Relaxed structures: Fe2CoPd3

Films of Fe2CoPd3 with (110) faces were cut to different thicknesses. Each has the bulk's composition, and bare surfaces. The in-plane lattice was held at the bulk's, and all atoms relaxed.

Fe2CoPd3 (P4/mmm), spin-polarized, relaxed in PBEsol:
{"group": "P4/mmm", "cell": {"a": 2.65, "c": 11.142}, "sites": [["Co", "1a", 0, 0, 0], ["Fe", "2g", 0, 0, 0.3326], ["Pd", "1d", 0.5, 0.5, 0.5], ["Pd", "2h", 0.5, 0.5, 0.1642]]}

The (110) surface of Fe2CoPd3 (P4/mmm), 3.7 Å film, spin-polarized, relaxed in r2SCAN:
12
Lattice="11.2491 0 0 0 3.7957 0 0 0 14.8739" pbc="T T F"
Pd 1.877 0 6.475
Pd 5.625 0 6.479
Pd 9.373 0 6.475
Co 0 1.898 6.633
Fe 3.722 1.898 6.596
Fe 7.528 1.898 6.596
Co 0 0 8.241
Fe 3.722 0 8.277
Fe 7.528 0 8.277
Pd 1.877 1.898 8.399
Pd 5.625 1.898 8.395
Pd 9.373 1.898 8.399

The (110) surface of Fe2CoPd3 (P4/mmm), 3.7 Å film, spin-polarized, relaxed in PBEsol:
12
Lattice="11.1424 0 0 0 3.7477 0 0 0 14.8739" pbc="T T F"
Pd 1.917 0 6.482
Pd 5.571 0 6.468
Pd 9.225 0 6.482
Fe 3.733 1.874 6.627
Fe 7.409 1.874 6.627
Co 0 1.874 6.791
Co 0 0 8.082
Fe 3.733 0 8.247
Fe 7.409 0 8.247
Pd 1.917 1.874 8.392
Pd 5.571 1.874 8.406
Pd 9.225 1.874 8.392

The (110) surface of Fe2CoPd3 (P4/mmm), 5.6 Å film, spin-polarized, relaxed in r2SCAN:
18
Lattice="11.2491 0 0 0 3.7957 0 0 0 16.7477" pbc="T T F"
Pd 1.895 0 6.424
Pd 9.354 0 6.424
Pd 5.625 0 6.451
Co 0 1.898 6.601
Fe 3.694 1.898 6.609
Fe 7.555 1.898 6.609
Co 0 0 8.374
Fe 3.736 0 8.374
Fe 7.513 0 8.374
Pd 1.861 1.898 8.374
Pd 5.625 1.898 8.374
Pd 9.388 1.898 8.374
Co 0 1.898 10.147
Fe 3.694 1.898 10.139
Fe 7.555 1.898 10.139
Pd 1.895 0 10.323
Pd 5.625 0 10.297
Pd 9.354 0 10.323

The (110) surface of Fe2CoPd3 (P4/mmm), 5.6 Å film, spin-polarized, relaxed in PBEsol:
18
Lattice="11.1424 0 0 0 3.7477 0 0 0 16.7477" pbc="T T F"
Pd 1.846 0 6.487
Pd 5.571 0 6.463
Pd 9.296 0 6.487
Fe 3.707 1.874 6.604
Fe 7.435 1.874 6.604
Co 0 1.874 6.7
Co 0 0 8.374
Fe 3.725 0 8.374
Fe 7.417 0 8.374
Pd 1.875 1.874 8.374
Pd 5.571 1.874 8.374
Pd 9.267 1.874 8.374
Co 0 1.874 10.048
Fe 3.707 1.874 10.144
Fe 7.435 1.874 10.144
Pd 1.846 0 10.261
Pd 5.571 0 10.284
Pd 9.296 0 10.261

The (110) surface of Fe2CoPd3 (P4/mmm), 7.5 Å film, spin-polarized, relaxed in r2SCAN:
24
Lattice="11.2491 0 0 0 3.7957 0 0 0 18.6216" pbc="T T F"
Pd 1.884 0 6.41
Pd 5.625 0 6.41
Pd 9.365 0 6.41
Co 0 1.898 6.571
Fe 3.726 1.898 6.6
Fe 7.524 1.898 6.6
Co 0 0 8.314
Fe 3.734 0 8.34
Fe 7.515 0 8.34
Pd 1.848 1.898 8.342
Pd 5.625 1.898 8.349
Pd 9.401 1.898 8.342
Pd 1.848 0 10.279
Pd 5.625 0 10.273
Pd 9.401 0 10.279
Co 0 1.898 10.308
Fe 3.734 1.898 10.282
Fe 7.515 1.898 10.282
Fe 3.726 0 12.022
Fe 7.524 0 12.022
Co 0 0 12.05
Pd 1.884 1.898 12.212
Pd 5.625 1.898 12.211
Pd 9.365 1.898 12.212

The (110) surface of Fe2CoPd3 (P4/mmm), 7.5 Å film, spin-polarized, relaxed in PBEsol:
24
Lattice="11.1424 0 0 0 3.7477 0 0 0 18.6216" pbc="T T F"
Pd 1.872 0 6.485
Pd 5.571 0 6.453
Pd 9.27 0 6.485
Fe 3.703 1.874 6.638
Fe 7.44 1.874 6.638
Co 0 1.874 6.676
Co 0 0 8.221
Fe 3.714 0 8.349
Fe 7.428 0 8.349
Pd 1.836 1.874 8.38
Pd 5.571 1.874 8.362
Pd 9.306 1.874 8.38
Pd 1.836 0 10.242
Pd 9.306 0 10.242
Pd 5.571 0 10.26
Fe 3.714 1.874 10.272
Fe 7.428 1.874 10.272
Co 0 1.874 10.4
Co 0 0 11.946
Fe 3.703 0 11.984
Fe 7.44 0 11.984
Pd 1.872 1.874 12.136
Pd 9.27 1.874 12.136
Pd 5.571 1.874 12.168
